Cd2Zn2Hg2S3Se3 (P1)

This crystal was modelled from Cd2Hg4S3Se3 (Cm; itself made from HgS by substitution) by replacing 50% of the Hg by Zn in an ordered pattern, then rearranging the Hg and Zn atoms into a pattern of space group P1.

How was it computed?
r2SCAN: meta-GGA DFT (VASP), gave the structure
HSE06: hybrid DFT (VASP), at the r2SCAN geometry

Computing times, on virtual CPUs of a shared Intel Xeon server
Method | k-points | One run
r2SCAN (VASP) | 3×3×3 | not given
r2SCAN (GPAW) | 3×3×3 | 35 min on 8 CPUs
MGGAC (VASP) | 3×3×3 | not given
HSE12s (VASP) | 2×2×2 | not given
HSE06 (VASP) | 2×2×2 | not given
One run is the wall time to compute the 24-atom cell from scratch, at fixed geometry with those k-points, plus any analysis of its bands, orbitals and charges, which differs between methods.

Spin-orbit coupling is left out of the properties listed below, though the crystal holds Hg. The formation energy's elemental references include the S8 molecule.

Where are the atoms?
Triclinic, P1 (No. 1), with a = 8.289 Å, b = 8.339 Å, c = 9.210 Å, α = 76.8°, β = 76.9°, γ = 89.6°
S (0.103, 0.878, 0.514), (0.639, 0.871, 0.513), (0.141, 0.365, 0.512), (0.605, 0.373, 0.510), (0.780, 0.028, 0.827), (0.308, 0.058, 0.827)
Se (0.804, 0.560, 0.827), (0.281, 0.527, 0.827), (0.964, 0.693, 0.161), (0.455, 0.734, 0.161), (0.957, 0.226, 0.156), (0.465, 0.188, 0.156)
Cd (0.162, 0.663, 0.355), (0.664, 0.666, 0.342), (0.166, 0.165, 0.337), (0.663, 0.162, 0.347)
Hg (0.003, 0.000, 0.991), (0.333, 0.837, 0.669), (0.833, 0.329, 0.668), (0.497, 0.501, 0.007)
Zn (0.507, 0.005, 0.975), (0.832, 0.844, 0.666), (0.336, 0.324, 0.665), (0.002, 0.503, 0.989)

What does the calculation predict?
Method | Band gap (eV) | Formation energy (eV/atom) | Volume per atom (Å³) | Harmonic-mean electron mass (m_e)
r2SCAN | 0.81 | −0.621 | 25.13 | 0.088
HSE06 | 1.38 | n/a | n/a | n/a

In r2SCAN the gap is direct in this ordered cell; the valence edge is mainly Se p and S p. PBEsol in the program VASP disagrees on the band gap, giving 0.35 eV.

What is known of its stability?
At 0 K, the machine-learned potential MACE-MPA-0 finds no imaginary vibration at the zone centre.